Relaxed structures: Sn2SO

Biaxial strain was applied to a sheet of Sn2SO in its plane. Positive strain is tensile. Only the atoms relaxed in the strained cells.

A sheet of Sn2SO, relaxed in PBEsol (VASP):
4
Lattice="0 -4.3699 0 3.6129 0 0 0 0 15.9299" pbc="T T F"
Sn 0 -2.351 6.511
O 1.806 -3.384 7.194
S 0 -1.333 8.869
Sn 1.806 -3.857 9.286

A sheet of Sn2SO, -2% biaxial strain in its plane, relaxed in PBEsol (VASP):
4
Lattice="0 -4.2865 0 3.5396 0 0 0 0 15.9299" pbc="T T F"
Sn 0 -2.292 6.49
O 1.77 -3.352 7.191
S 0 -1.328 8.868
Sn 1.77 -3.744 9.311

A sheet of Sn2SO, -1% biaxial strain in its plane, relaxed in PBEsol (VASP):
4
Lattice="0 -4.3302 0 3.5757 0 0 0 0 15.9299" pbc="T T F"
Sn 0 -2.322 6.501
O 1.788 -3.369 7.192
S 0 -1.332 8.869
Sn 1.788 -3.803 9.297

A sheet of Sn2SO, +1% biaxial strain in its plane, relaxed in PBEsol (VASP):
4
Lattice="0 -4.4177 0 3.6479 0 0 0 0 15.9299" pbc="T T F"
Sn 0 -2.387 6.521
O 1.824 -3.405 7.199
S 0 -1.333 8.864
Sn 1.824 -3.919 9.275

A sheet of Sn2SO, +2% biaxial strain in its plane, relaxed in PBEsol (VASP):
4
Lattice="0 -4.4614 0 3.6841 0 0 0 0 15.9299" pbc="T T F"
Sn 0 -2.424 6.531
O 1.842 -3.423 7.206
S 0 -1.332 8.857
Sn 1.842 -3.976 9.267
